Relaxed structures: GaAl2

In GaAl2, every Ga atom was replaced by Si, In or Sn. Each began in the structure of GaAl2, and the atoms and the lattice relaxed within its symmetry.

GaAl2 (I4/mmm), relaxed in PBE (VASP):
{"group": "I4/mmm", "cell": {"a": 2.948, "c": 11.734}, "sites": [["Al", "4e", 0, 0, 0.168], ["Ga", "2b", 0, 0, 0.5]]}

SiAl2 (I4/mmm), relaxed in PBE (VASP):
{"group": "I4/mmm", "cell": {"a": 2.919, "c": 11.082}, "sites": [["Al", "4e", 0, 0, 0.1608], ["Si", "2b", 0, 0, 0.5]]}

SnAl2 (I4/mmm), held on the lattice of GaAl2, relaxed in PBE (VASP):
{"group": "I4/mmm", "cell": {"a": 2.949, "c": 11.731}, "sites": [["Al", "4e", 0, 0, 0.1794], ["Sn", "2b", 0, 0, 0.5]]}
